Relaxed structures from a DFT study of H on O's site in TiO2 (P42/mnm)

They can include metastable forms and reference structures, such as a clean host or a free molecule. Learned potentials proposed many of the starting structures, and made any amorphous part.

A periodic cell (HO51Ti26, charge +1), relaxed in r2SCAN:
78
Lattice="9.1927 0 -2.9531 0 4.5963 -8.8593 4.5963 9.1927 0" pbc="T T T"
O 8.322 5.524 -10.359
Ti 6.893 6.912 -10.345
O 10.085 8.259 -10.344
O 8.3 10.088 -10.335
Ti 11.447 11.457 -10.292
O 10.085 12.891 -10.34
Ti 4.604 4.628 -8.859
Ti 9.214 4.638 -8.868
H 1.408 6.004 -8.86
O 5.996 5.99 -8.869
O 10.6 6.007 -8.855
O 3.158 7.759 -8.859
O 7.79 7.795 -8.859
Ti 4.604 9.218 -8.853
Ti 9.159 9.165 -8.854
O 5.986 10.596 -8.861
O 10.591 10.584 -8.853
O 7.809 12.377 -8.867
O 12.391 12.395 -8.873
O 0.926 3.733 -7.401
O 5.496 3.703 -7.383
O 3.669 5.493 -7.396
O 8.293 5.495 -7.385
Ti 6.869 6.892 -7.38
O 5.486 8.29 -7.387
O 10.093 8.292 -7.382
O 3.686 10.085 -7.386
O 8.291 10.09 -7.387
O 12.9 10.101 -7.376
Ti 6.915 11.527 -7.419
Ti 11.512 11.513 -7.389
Ti 11.479 6.886 -7.324
Ti 2.378 6.963 -7.292
O 3.2 3.196 -5.914
O 7.793 3.2 -5.907
Ti 4.591 4.574 -5.896
Ti 9.151 4.565 -5.915
O 5.99 5.998 -5.908
O 10.59 5.985 -5.902
O 3.212 7.806 -5.89
O 7.792 7.793 -5.913
Ti 4.629 9.232 -5.888
Ti 9.199 9.218 -5.912
O 5.989 10.599 -5.924
O 10.597 10.588 -5.908
Ti 2.268 2.285 -4.464
Ti 6.928 6.897 -4.46
O 8.322 0.925 -4.415
Ti 6.881 2.265 -4.421
O 0.9 3.7 -4.442
O 5.495 3.695 -4.436
O 10.085 3.667 -4.425
O 3.7 5.5 -4.428
O 8.297 5.491 -4.435
Ti 11.461 6.864 -4.424
O 5.505 8.301 -4.429
O 10.085 8.285 -4.428
O 8.291 10.093 -4.434
O 1.408 1.408 -2.957
O 5.991 1.394 -2.951
O 3.207 3.205 -2.973
O 7.777 3.208 -2.959
Ti 4.648 4.648 -2.957
Ti 9.204 4.555 -2.955
O 5.995 5.999 -2.95
O 7.797 7.789 -2.958
O 12.385 7.79 -2.956
Ti 13.701 9.104 -2.954
Ti 9.191 9.172 -2.962
O 10.587 5.983 -2.95
O 3.203 7.795 -2.934
Ti 4.626 9.191 -2.942
Ti 2.382 2.367 -1.561
O 3.669 0.893 -1.469
O 5.486 3.691 -1.472
O 3.688 5.485 -1.476
Ti 6.925 6.891 -1.49
O 5.525 8.32 -1.46

A periodic cell (HO127Ti64, charge +1), relaxed in r2SCAN:
192
Lattice="-9.1927 -9.1927 0 9.1927 -9.1927 0 0 -9.1927 11.8124" pbc="T T T"
O -1.409 -15.172 0.001
Ti -4.593 -13.786 0
Ti 0.003 -13.799 0
O -3.195 -12.388 0
O 1.403 -12.396 0.001
O -5.979 -10.603 0.001
O -1.396 -10.589 0.001
O 3.201 -10.593 0.001
Ti -4.593 -9.189 0
Ti 0.001 -9.192 0
Ti 4.598 -9.192 0.001
H -7.778 -7.777 0.001
O -3.204 -7.791 0
O 1.4 -7.793 0
O 6.006 -7.801 0.001
O -6.026 -6.026 -0.001
O -1.399 -5.992 0.001
O 3.2 -5.993 0.001
Ti -4.588 -4.588 0
Ti 0.002 -4.594 -0.001
O -3.2 -3.199 0
O 1.392 -3.186 0
O -1.4 -1.401 -0.001
Ti -0.075 -0.075 0
O -0.86 -17.456 1.457
Ti -2.298 -16.08 1.477
O -3.695 -14.688 1.477
O 0.899 -14.718 1.466
O -5.495 -12.888 1.477
O -0.892 -12.889 1.479
O 3.696 -12.896 1.477
Ti -6.886 -11.487 1.475
Ti -2.291 -11.489 1.473
Ti 2.297 -11.489 1.476
Ti 6.884 -11.504 1.501
O -8.263 -10.053 1.456
O -3.696 -10.084 1.479
O 0.901 -10.092 1.477
O 5.501 -10.098 1.475
O -5.526 -8.294 1.465
O -0.899 -8.292 1.477
O 3.701 -8.291 1.476
Ti -2.294 -6.893 1.478
Ti 2.298 -6.894 1.47
O -3.703 -5.497 1.476
O 0.902 -5.492 1.476
O -0.904 -3.693 1.475
Ti 2.37 -16.019 1.559
O -3.186 -16.992 2.949
O -7.8 -12.379 2.949
O -3.196 -12.388 2.95
O 7.805 -10.582 2.941
O 3.202 -5.991 2.947
Ti 0.023 -18.362 2.951
O 1.412 -16.974 2.952
O -1.396 -15.184 2.955
O 3.209 -15.176 2.969
Ti -4.593 -13.784 2.951
Ti -0.002 -13.787 2.955
Ti 4.629 -13.756 2.961
O 1.404 -12.398 2.952
O 6.003 -12.384 2.96
O -5.991 -10.59 2.955
O -1.397 -10.59 2.954
O 3.202 -10.592 2.953
Ti -4.595 -9.195 2.956
Ti 0.001 -9.193 2.953
Ti 4.598 -9.193 2.953
O -3.206 -7.788 2.951
O 1.4 -7.791 2.951
O -1.399 -5.991 2.953
Ti 0.004 -4.593 2.951
O 0.906 -19.275 4.427
O -0.889 -17.48 4.427
O 3.695 -17.482 4.433
Ti -2.296 -16.085 4.43
O -3.694 -14.687 4.428
O 0.904 -14.69 4.433
O 5.499 -14.683 4.429
O -5.494 -12.887 4.429
O -0.898 -12.89 4.426
O 3.702 -12.886 4.429
O 8.296 -12.881 4.43
Ti -6.894 -11.489 4.43
Ti -2.304 -11.496 4.418
Ti 2.299 -11.487 4.43
Ti 6.922 -11.465 4.449
O -3.697 -10.09 4.425
O 0.902 -10.09 4.429
O 5.505 -10.09 4.43
O -0.898 -8.291 4.43
O 3.701 -8.289 4.427
Ti -2.296 -6.894 4.43
Ti 2.308 -6.883 4.404
O 0.903 -5.491 4.427
Ti 2.282 -16.104 4.482
O 1.399 -21.58 5.907
O -1.391 -19.778 5.915
Ti -4.595 -18.383 5.905
Ti -0.001 -18.387 5.91
O -3.195 -16.986 5.907
O 1.401 -16.985 5.92
O -5.993 -15.185 5.902
O -1.396 -15.186 5.909
O 3.201 -15.186 5.911
Ti -9.191 -13.787 5.905
Ti -4.591 -13.784 5.902
Ti 0.002 -13.787 5.908
Ti 4.604 -13.782 5.909
O -3.192 -12.384 5.91
O 1.399 -12.388 5.906
O 6.002 -12.384 5.904
O -5.992 -10.589 5.909
O -1.393 -10.585 5.899
O 3.201 -10.589 5.906
Ti -4.595 -9.191 5.908
Ti -0.003 -9.194 5.904
O -3.195 -7.793 5.906
O 1.4 -7.792 5.894
O -1.397 -5.992 5.905
Ti -6.915 -16.104 7.333
O -0.898 -22.082 7.388
Ti -2.303 -20.69 7.396
Ti 2.3 -20.681 7.385
O -3.696 -19.283 7.388
O 0.902 -19.283 7.384
O -5.498 -17.482 7.381
O -0.897 -17.484 7.384
O 3.702 -17.482 7.387
Ti -2.295 -16.087 7.384
Ti 2.31 -16.077 7.412
Ti 6.898 -16.087 7.384
O -8.289 -14.69 7.38
O -3.694 -14.684 7.383
O 0.904 -14.684 7.386
O 5.498 -14.687 7.384
O -5.491 -12.887 7.383
O -0.897 -12.881 7.384
O 3.698 -12.888 7.384
Ti -2.274 -11.466 7.364
Ti 2.3 -11.491 7.384
O -3.688 -10.089 7.383
O 0.906 -10.083 7.386
O -0.89 -8.287 7.385
O -5.984 -15.178 8.844
Ti -0.001 -22.981 8.859
O -3.196 -21.581 8.864
O 1.404 -21.591 8.862
O -1.397 -19.783 8.86
O 3.202 -19.785 8.861
Ti -4.595 -18.388 8.856
Ti 0 -18.386 8.861
Ti 4.598 -18.385 8.861
O -7.783 -16.974 8.86
O -3.205 -16.981 8.862
O 1.401 -16.985 8.863
O 6.007 -16.992 8.865
O -1.399 -15.184 8.861
O 3.203 -15.184 8.867
O 7.796 -15.184 8.859
Ti -4.565 -13.758 8.85
Ti 0.003 -13.785 8.86
Ti 4.602 -13.786 8.861
O -3.192 -12.384 8.853
O 1.393 -12.379 8.865
O -1.389 -10.581 8.872
O 3.202 -10.59 8.858
Ti 0.021 -9.175 8.861
O 0.899 -23.911 10.348
O -0.891 -22.081 10.335
O 3.695 -22.089 10.336
Ti -2.291 -20.681 10.341
Ti 2.297 -20.683 10.338
O -3.696 -19.277 10.335
O 0.901 -19.285 10.337
O 5.5 -19.29 10.338
O -5.526 -17.487 10.348
O -0.899 -17.485 10.337
O 3.701 -17.484 10.338
Ti -2.294 -16.085 10.336
Ti 2.299 -16.087 10.344
Ti 6.897 -16.082 10.337
Ti -6.823 -16.023 10.252
O -3.704 -14.69 10.336
O 0.902 -14.684 10.337
O 5.497 -14.688 10.336
O -0.905 -12.885 10.338
O 3.698 -12.889 10.336
Ti -2.314 -11.505 10.313
Ti 2.31 -11.488 10.34
O 8.332 -17.456 10.356
O 0.93 -10.052 10.355

A periodic cell (HO51Ti26, charge +1), relaxed in HSE06:
78
Lattice="9.1927 0 -2.9531 0 4.5963 -8.8593 4.5963 9.1927 0" pbc="T T T"
O 8.32 5.503 -10.358
Ti 6.892 6.911 -10.346
O 10.084 8.269 -10.346
O 8.303 10.08 -10.334
Ti 11.443 11.455 -10.287
O 10.076 12.896 -10.339
Ti 4.605 4.633 -8.858
Ti 9.222 4.642 -8.869
H 1.413 6.008 -8.861
O 6.001 5.999 -8.864
O 10.61 6.014 -8.86
O 3.157 7.756 -8.861
O 7.786 7.786 -8.862
Ti 4.613 9.223 -8.851
Ti 9.16 9.16 -8.854
O 5.996 10.603 -8.861
O 10.597 10.59 -8.854
O 7.798 12.374 -8.864
O 12.38 12.383 -8.871
O 0.911 3.728 -7.406
O 5.487 3.71 -7.382
O 3.68 5.493 -7.395
O 8.304 5.486 -7.389
Ti 6.87 6.894 -7.377
O 5.485 8.298 -7.386
O 10.086 8.296 -7.38
O 3.697 10.08 -7.386
O 8.301 10.082 -7.387
O 12.907 10.095 -7.379
Ti 6.916 11.529 -7.418
Ti 11.508 11.514 -7.391
Ti 11.479 6.886 -7.323
Ti 2.383 6.967 -7.298
O 3.193 3.19 -5.914
O 7.787 3.192 -5.911
Ti 4.59 4.573 -5.896
Ti 9.15 4.562 -5.918
O 5.999 6.005 -5.91
O 10.597 5.993 -5.904
O 3.201 7.798 -5.9
O 7.785 7.785 -5.91
Ti 4.63 9.236 -5.888
Ti 9.203 9.219 -5.909
O 5.997 10.604 -5.919
O 10.602 10.596 -5.903
Ti 2.269 2.282 -4.463
Ti 6.927 6.896 -4.463
O 8.317 0.908 -4.412
Ti 6.884 2.268 -4.42
O 0.895 3.703 -4.443
O 5.488 3.708 -4.434
O 10.081 3.676 -4.425
O 3.708 5.496 -4.427
O 8.302 5.482 -4.438
Ti 11.456 6.858 -4.428
O 5.496 8.31 -4.427
O 10.08 8.293 -4.423
O 8.297 10.087 -4.436
O 1.418 1.418 -2.955
O 5.999 1.403 -2.955
O 3.199 3.2 -2.965
O 7.774 3.197 -2.955
Ti 9.204 4.556 -2.957
Ti 4.651 4.656 -2.956
O 10.592 5.991 -2.951
O 7.792 7.783 -2.958
O 12.375 7.777 -2.955
Ti 13.676 9.08 -2.954
Ti 9.19 9.174 -2.96
O 6.003 6.006 -2.948
O 3.192 7.786 -2.938
Ti 4.626 9.196 -2.943
Ti 2.389 2.374 -1.561
O 3.681 0.897 -1.468
O 5.485 3.702 -1.474
O 3.697 5.483 -1.473
Ti 6.928 6.892 -1.489
O 5.506 8.321 -1.461

A periodic cell (HO51Ti26, net moment 1 μB), relaxed in HSE06:
78
Lattice="9.1927 0 -2.9531 0 4.5963 -8.8593 4.5963 9.1927 0" pbc="T T T"
Ti 6.882 6.922 -10.351
O 8.324 5.506 -10.346
O 10.062 8.275 -10.348
O 8.299 10.086 -10.33
Ti 11.407 11.436 -10.315
O 10.081 12.89 -10.343
Ti 4.595 4.631 -8.851
H 1.426 6.017 -8.911
O 5.998 6.001 -8.864
O 3.21 7.808 -8.939
O 7.785 7.782 -8.855
O 6.006 10.615 -8.863
O 10.596 10.585 -8.853
O 7.802 12.379 -8.861
O 12.372 12.371 -8.867
Ti 9.198 4.628 -8.849
O 10.565 5.967 -8.769
Ti 4.567 9.184 -8.847
Ti 9.156 9.156 -8.844
O 0.912 3.731 -7.395
O 5.495 3.707 -7.38
O 3.69 5.472 -7.401
O 8.28 5.47 -7.372
Ti 2.295 6.889 -7.378
Ti 6.855 6.892 -7.37
O 5.482 8.299 -7.386
O 10.082 8.304 -7.379
O 3.697 10.077 -7.385
O 8.3 10.083 -7.385
O 12.912 10.102 -7.369
Ti 6.88 11.504 -7.415
Ti 11.527 11.528 -7.397
O 3.194 3.193 -5.913
O 7.784 3.187 -5.9
Ti 4.575 4.547 -5.897
Ti 9.182 4.59 -5.91
O 5.998 6.016 -5.905
O 10.59 5.984 -5.888
O 7.786 7.786 -5.912
Ti 4.572 9.193 -5.885
Ti 9.22 9.226 -5.909
O 6.001 10.607 -5.92
O 10.602 10.595 -5.897
O 3.223 7.822 -5.845
Ti 2.257 2.263 -4.463
Ti 2.314 6.902 -4.49
Ti 6.933 6.903 -4.464
Ti 11.48 6.864 -4.514
O 8.328 0.918 -4.403
Ti 6.904 2.273 -4.43
O 0.876 3.684 -4.424
O 5.498 3.712 -4.434
O 10.078 3.673 -4.419
O 3.72 5.497 -4.43
O 8.296 5.484 -4.431
O 5.506 8.319 -4.415
O 10.081 8.298 -4.423
O 8.3 10.085 -4.435
O 1.422 1.413 -2.964
O 3.207 3.209 -2.981
O 7.778 3.193 -2.953
Ti 9.212 4.573 -2.951
Ti 4.665 4.671 -2.961
O 6.008 6.019 -2.95
O 7.796 7.79 -2.955
Ti 9.196 9.172 -2.962
O 6.001 1.404 -2.947
O 10.593 5.983 -2.947
O 3.198 7.799 -2.916
O 12.373 7.778 -2.943
Ti 13.655 9.066 -2.941
Ti 4.642 9.195 -2.938
Ti 2.411 2.395 -1.566
O 3.686 0.892 -1.468
O 5.507 3.716 -1.487
O 3.715 5.503 -1.484
Ti 6.932 6.897 -1.469
O 5.513 8.332 -1.453

A periodic cell (HO51Ti26, charge +1), relaxed in DD-RSH-CAM:
78
Lattice="9.1927 0 -2.9531 0 4.5963 -8.8593 4.5963 9.1927 0" pbc="T T T"
O 8.315 5.489 -10.359
Ti 6.892 6.909 -10.346
O 10.086 8.277 -10.344
O 8.306 10.076 -10.334
Ti 11.441 11.452 -10.287
O 10.071 12.899 -10.338
Ti 4.605 4.633 -8.858
Ti 9.223 4.638 -8.872
H 1.416 6.011 -8.861
O 6.003 6.004 -8.863
O 10.616 6.018 -8.863
O 3.157 7.756 -8.861
O 7.784 7.781 -8.863
Ti 4.618 9.225 -8.851
Ti 9.161 9.161 -8.854
O 6.001 10.605 -8.861
O 10.599 10.593 -8.854
O 7.792 12.375 -8.863
O 12.374 12.377 -8.87
O 0.898 3.721 -7.409
O 5.484 3.716 -7.382
O 3.688 5.498 -7.393
O 8.308 5.481 -7.391
Ti 6.874 6.895 -7.378
O 5.485 8.303 -7.385
O 10.082 8.298 -7.38
O 3.701 10.077 -7.385
O 8.305 10.079 -7.387
O 12.912 10.093 -7.379
Ti 6.915 11.526 -7.418
Ti 11.505 11.511 -7.39
Ti 11.479 6.887 -7.326
Ti 2.387 6.972 -7.298
O 3.189 3.19 -5.916
O 7.785 3.188 -5.912
Ti 4.592 4.576 -5.897
Ti 9.15 4.562 -5.919
O 6.005 6.01 -5.91
O 10.6 5.996 -5.907
O 3.2 7.797 -5.897
O 7.782 7.782 -5.909
Ti 4.633 9.236 -5.889
Ti 9.204 9.217 -5.908
O 6.003 10.607 -5.917
O 10.604 10.601 -5.901
Ti 2.273 2.285 -4.464
Ti 6.926 6.896 -4.46
Ti 6.886 2.272 -4.419
O 0.891 3.705 -4.444
O 5.487 3.714 -4.434
O 10.084 3.684 -4.427
O 3.713 5.494 -4.426
O 8.305 5.479 -4.439
Ti 11.453 6.855 -4.431
O 5.494 8.316 -4.425
O 10.076 8.295 -4.422
O 8.301 10.084 -4.437
O 12.907 10.088 -4.411
O 1.424 1.425 -2.954
O 6.002 1.407 -2.956
O 3.197 3.199 -2.967
O 7.775 3.192 -2.953
Ti 9.203 4.558 -2.957
Ti 4.652 4.657 -2.955
O 10.594 5.992 -2.951
O 7.788 7.781 -2.956
O 12.362 7.765 -2.955
Ti 13.659 9.063 -2.955
Ti 9.189 9.176 -2.96
O 6.008 6.009 -2.947
O 3.186 7.781 -2.939
Ti 4.624 9.199 -2.942
Ti 2.392 2.378 -1.561
O 3.69 0.902 -1.47
O 5.486 3.708 -1.475
O 3.702 5.481 -1.472
Ti 6.928 6.894 -1.486
O 5.493 8.317 -1.461

A periodic cell (HO51Ti26, net moment 1 μB), relaxed in DD-RSH-CAM:
78
Lattice="9.1927 0 -2.9531 0 4.5963 -8.8593 4.5963 9.1927 0" pbc="T T T"
O 8.325 5.497 -10.35
Ti 6.884 6.919 -10.349
O 10.057 8.289 -10.345
O 8.299 10.085 -10.333
Ti 11.417 11.441 -10.306
O 10.076 12.89 -10.343
O 3.216 7.814 -8.951
Ti 4.597 4.626 -8.853
H 1.414 6.006 -8.938
O 6.003 6.003 -8.866
O 7.783 7.78 -8.855
Ti 4.57 9.182 -8.851
O 6.007 10.618 -8.862
O 10.597 10.587 -8.85
O 7.798 12.377 -8.863
O 12.37 12.37 -8.866
Ti 9.213 4.638 -8.85
O 10.572 5.976 -8.762
Ti 9.158 9.16 -8.847
O 0.904 3.731 -7.398
O 5.496 3.709 -7.382
O 3.703 5.468 -7.399
O 8.285 5.469 -7.371
Ti 2.308 6.901 -7.38
Ti 6.86 6.892 -7.372
O 5.479 8.299 -7.386
O 10.076 8.309 -7.378
O 3.696 10.07 -7.384
O 8.301 10.083 -7.385
O 12.916 10.1 -7.366
Ti 6.884 11.503 -7.412
Ti 11.525 11.523 -7.394
O 3.19 3.191 -5.911
O 7.785 3.183 -5.9
Ti 4.578 4.555 -5.902
Ti 9.181 4.587 -5.908
O 6.001 6.017 -5.903
O 10.594 5.989 -5.889
O 7.782 7.783 -5.912
Ti 4.567 9.182 -5.888
Ti 9.215 9.224 -5.909
O 6.004 10.611 -5.919
O 10.605 10.597 -5.898
O 3.221 7.821 -5.824
Ti 2.259 2.266 -4.465
Ti 2.312 6.903 -4.476
Ti 6.928 6.904 -4.459
Ti 11.474 6.859 -4.498
O 8.322 0.904 -4.402
Ti 6.901 2.278 -4.429
O 0.875 3.688 -4.425
O 5.497 3.715 -4.436
O 10.08 3.681 -4.423
O 3.726 5.493 -4.429
O 8.3 5.484 -4.433
O 5.504 8.321 -4.412
O 10.077 8.301 -4.424
O 8.301 10.082 -4.435
O 1.425 1.417 -2.96
O 3.207 3.209 -2.985
O 7.776 3.191 -2.955
Ti 9.208 4.574 -2.952
Ti 4.666 4.666 -2.964
O 6.012 6.02 -2.952
O 7.793 7.788 -2.954
Ti 9.193 9.176 -2.961
O 6.005 1.406 -2.949
O 10.593 5.989 -2.947
O 3.191 7.79 -2.918
O 12.364 7.767 -2.943
Ti 13.645 9.054 -2.942
Ti 4.637 9.2 -2.938
Ti 2.415 2.401 -1.567
O 3.693 0.894 -1.473
O 5.509 3.72 -1.488
O 3.718 5.501 -1.488
Ti 6.929 6.897 -1.469
O 5.5 8.327 -1.453
